Relaxed structures: ZrSiC2

In ZrSiC2, one Zr atom in 8 was replaced by V, La or Ta. All runs used one cell of 32 atoms, in which the atoms and the lattice relaxed.

La substituting for Zr in ZrSiC2 (P63mc), 1 in 8, relaxed in PBEsol:
{"group": "P3m1", "cell": {"a": 6.694, "c": 11.081}, "sites": [["C", "1a", 0, 0, 0.4461], ["C", "1a", 0, 0, 0.9905], ["C", "1b", "1/3", "2/3", 0.7718], ["C", "1c", "2/3", "1/3", 0.2678], ["C", "3d", 0.0007, 0.5004, 0.985], ["C", "3d", 0.1721, 0.3442, 0.2619], ["C", "3d", 0.3393, 0.1697, 0.7745], ["C", "3d", 0.5004, 0.0007, 0.4866], ["La", "1a", 0, 0, 0.6652], ["Si", "1b", "1/3", "2/3", 0.9395], ["Si", "1c", "2/3", "1/3", 0.4365], ["Si", "3d", 0.1705, 0.341, 0.4285], ["Si", "3d", 0.3313, 0.1656, 0.9408], ["Zr", "1a", 0, 0, 0.2029], ["Zr", "3d", 0.5006, 0.0012, 0.6975], ["Zr", "3d", 0.5012, 0.0025, 0.1877]]}

Ta substituting for Zr in ZrSiC2 (P63mc), 1 in 8, spin-polarized, relaxed in PBEsol:
{"group": "P3m1", "cell": {"a": 6.672, "c": 10.827}, "sites": [["C", "1a", 0, 0, 0.4924], ["C", "1a", 0, 0, 0.9828], ["C", "1b", "1/3", "2/3", 0.7631], ["C", "1c", "2/3", "1/3", 0.2651], ["C", "3d", 0.1659, 0.3318, 0.2669], ["C", "3d", 0.3209, 0.1604, 0.7621], ["C", "3d", 0.5001, 0.0001, 0.483], ["C", "3d", 0.5004, 0.0008, 0.98], ["Si", "1b", "1/3", "2/3", 0.9349], ["Si", "1c", "2/3", "1/3", 0.4366], ["Si", "3d", 0.1671, 0.3343, 0.4388], ["Si", "3d", 0.332, 0.166, 0.9357], ["Ta", "1a", 0, 0, 0.692], ["Zr", "1a", 0, 0, 0.1913], ["Zr", "3d", 0.0006, 0.5003, 0.1922], ["Zr", "3d", 0.0008, 0.5004, 0.6913]]}
